Lu5ScBi3Te3 (Cm)

Lu5ScBi3Te3 was built from Sc2BiTe (R-3m) by replacing 83.3% of the Sc by Lu in an ordered pattern.

Method
The geometry is from r2SCAN (500 eV cutoff) under symmetry constraints. Values from the hybrid HSE06, PBEsol and the machine-learned potential PET-OMAD-S follow a separate relaxation.

Computing times, on virtual CPUs of a shared AMD EPYC server
Method | k-points | One run
r2SCAN | 6×6×5 | 2.5 min on 2 CPUs
PBEsol | 6×6×5 | 2.1 min on 2 CPUs
HSE06 | 6×6×5 | 2.2 min on 16 CPUs
PET-OMAD-S | n/a | under 1 s on 1 CPU
One run is the wall time to compute the 12-atom cell from scratch, at fixed geometry with those k-points, plus any analysis of its bands, orbitals and charges, which differs between methods.

HSE06 tends to make a metal's bands too wide and its moments too large, so a GGA is often nearer to measurement. The density of states is a broadened average over interpolated bands, and can be 20% or more from the value at the Fermi level itself.

Structure
The crystal is monoclinic (Cm). Its primitive cell in extended XYZ format, in Å:
12
Lattice="0.0011 7.4732 -0.0004 6.4736 3.7375 -0.0008 -2.1573 -1.2455 -7.0081" pbc="T T T"
Lu 4.328 9.931 -1.735
Lu 0.013 2.498 -1.734
Lu 2.135 6.255 -1.735
Lu 4.32 7.471 -5.282
Lu -0.001 0.004 -5.282
Sc 2.156 3.736 -5.264
Te 4.298 4.972 -3.506
Te 0.02 4.973 -3.527
Te 2.16 1.267 -3.527
Bi 4.282 2.511 -6.987
Bi 0.035 2.511 -7.002
Bi 2.158 6.189 -6.987

Properties
Method | Formation energy (eV/atom) | Volume per atom (Å³) | Density of states within 0.4 eV of E_F (states/eV per atom)
r2SCAN | −1.107 | 28.25 | 0.45
HSE06 | −1.116 | 28.30 | 0.39
PBEsol | −0.955 | 27.27 | 0.45
PET-OMAD-S | −0.884 | 27.74 | n/a

It has no band gap in r2SCAN, and the states at the Fermi level are mainly Lu d and Sc d. It has none in HSE06 either.

Stability
At 0 K, r2SCAN finds no imaginary vibration at the zone centre, though PET-OMAD-S finds a vibration that is very soft or unstable.